Relaxed structures: W2Sn2S7Se

One point defect at a time was put into W2Sn2S7Se: S vacancy (site 5 of 5); Se-on-Sn antisite (next to 5 S and 1 Se). The perfect cell has 36 atoms. Its lattice was held, and the atoms relaxed.

A neutral S vacancy (site 5 of 5) in W2Sn2S7Se (Cm), 36-atom cell, relaxed in r2SCAN:
35
Lattice="-4.4109 0 6.1652 -8.6403 0 -6.0386 2.1147 -10.3149 6.1019" pbc="T T T"
Se -8.715 0 -3.674
W -9.618 -2.198 -2.401
Sn -6.633 0 -2.073
S -7.731 -5.006 -0.879
S -4.189 -3.466 -0.923
S -8.023 -1.801 -0.756
S -4.404 0 -0.629
Sn -2.264 -3.552 0.636
Sn -8.789 -6.763 0.699
Sn -8.832 0 1.065
S -6.517 -6.699 2.227
S 0.009 -3.616 2.163
S -3.036 -5.2 2.439
Se -6.697 -3.345 2.42
S -6.642 0 2.359
S -9.562 -5.114 2.502
S -2.956 -1.638 2.597
S -3.118 -8.527 2.713
S -9.644 -1.788 2.777
W -7.503 -8.117 3.701
W -1.074 -4.931 3.832
Sn -4.461 -3.438 3.81
W -1.106 -8.92 3.947
Sn -10.986 -6.877 3.873
W -7.6 -5.383 3.896
W -7.631 -1.395 4.01
S -2.074 -6.848 5.179
S -5.616 -5.309 5.223
S 0.813 -8.709 5.292
S -5.909 -8.514 5.346
S -8.725 -6.888 5.324
S -2.2 -3.427 5.26
S -5.713 -1.606 5.355
Se -4.582 -6.97 8.522
S -0.841 -8.676 8.699

A neutral S vacancy (site 5 of 5) in W2Sn2S7Se (Cm), 36-atom cell, relaxed in PBEsol:
35
Lattice="-4.3581 0 6.0734 -8.6693 0 -6.0434 2.1556 -10.1444 6.0584" pbc="T T T"
Se -8.706 0 -3.726
W -9.633 -2.129 -2.463
Sn -6.619 0 -2.104
S -7.746 -4.873 -0.927
S -4.202 -3.401 -0.946
S -8.042 -1.798 -0.802
S -4.416 0 -0.641
Sn -8.79 -6.653 0.648
Sn -2.276 -3.492 0.633
Sn -8.736 0 1
S -6.49 -6.594 2.129
S 0.024 -3.55 2.114
Se -6.651 -3.293 2.33
S -6.559 0 2.275
S -3.005 -5.166 2.418
S -9.519 -4.978 2.433
S -3.065 -8.359 2.644
S -2.934 -1.563 2.553
S -9.579 -1.786 2.659
W -7.477 -8.016 3.595
Sn -10.94 -6.755 3.774
W -7.559 -5.289 3.802
W -1.046 -4.856 3.787
Sn -4.426 -3.39 3.759
W -1.065 -8.762 3.902
W -7.579 -1.382 3.917
S -2.046 -6.743 5.112
S -5.591 -5.271 5.131
S -8.688 -6.789 5.221
S -2.175 -3.355 5.206
S 0.835 -8.604 5.253
S -5.886 -8.346 5.256
S -5.679 -1.54 5.268
Se -4.495 -6.851 8.388
S -0.778 -8.581 8.611

A neutral Se-on-Sn antisite (next to 5 S and 1 Se) in W2Sn2S7Se (Cm), 36-atom cell, relaxed in r2SCAN:
36
Lattice="-4.4109 0 6.1652 -8.6403 0 -6.0386 2.1147 -10.3149 6.1019" pbc="T T T"
Se -8.687 0 -3.631
Se -6.497 0 -2.545
W -9.68 -2.069 -2.081
S -7.766 -5.071 -0.862
S -4.152 -3.423 -0.872
S -10.704 0 -0.872
S -7.808 -1.88 -0.776
S -4.36 0 -0.703
Sn -2.242 -3.464 0.742
Sn -8.781 0 0.7
Sn -8.768 -6.85 0.805
S -0.063 -3.47 2.331
S -6.589 -6.845 2.394
Se -6.818 -3.4 2.42
S -6.686 0 2.403
S -3.045 -5.219 2.498
S -2.964 -1.668 2.465
S -3.169 -8.623 2.585
S -9.57 -5.096 2.561
S -9.695 -1.691 2.648
Sn -11.005 -6.892 3.741
Sn -4.479 -3.423 3.678
W -1.082 -4.866 3.93
W -1.027 -8.902 4.011
W -7.565 -8.246 4.021
W -7.608 -5.449 3.993
W -7.553 -1.413 4.075
S 0.9 -8.717 5.217
S -2.037 -6.892 5.23
S -5.652 -5.243 5.24
S -5.694 -8.435 5.326
S -5.625 -1.597 5.28
S -8.852 -6.855 5.415
S -2.326 -3.459 5.352
Se -4.703 -6.915 8.522
S -0.849 -8.647 8.567

A neutral Se-on-Sn antisite (next to 5 S and 1 Se) in W2Sn2S7Se (Cm), 36-atom cell, relaxed in PBEsol:
36
Lattice="-4.3581 0 6.0734 -8.6693 0 -6.0434 2.1556 -10.1444 6.0584" pbc="T T T"
Se -8.708 0 -3.646
Se -6.571 0 -2.402
W -9.711 -2.005 -2.137
S -7.731 -4.935 -0.962
S -7.755 -1.836 -0.91
S -10.69 0 -0.917
S -4.121 -3.394 -0.83
S -4.49 0 -0.738
Sn -8.634 -6.725 0.708
Sn -2.121 -3.42 0.693
Sn -8.756 0 0.694
S -6.528 -6.729 2.326
S -0.014 -3.415 2.311
Se -6.832 -3.347 2.316
S -6.632 0 2.342
S -2.896 -1.603 2.394
S -2.984 -5.16 2.463
S -9.497 -4.984 2.478
S -3.109 -8.439 2.604
S -9.623 -1.705 2.619
Sn -10.984 -6.805 3.569
Sn -4.47 -3.339 3.554
W -7.555 -8.14 3.921
W -7.594 -5.358 3.924
W -1.08 -4.787 3.909
W -1.071 -8.738 3.958
W -7.585 -1.407 3.973
S 0.92 -8.611 5.141
S -5.599 -8.309 5.148
S -5.575 -5.21 5.096
S -1.966 -6.751 5.229
S -5.594 -1.533 5.156
S -8.851 -6.767 5.31
S -2.337 -3.377 5.295
Se -4.677 -6.797 8.374
S -0.74 -8.541 8.452
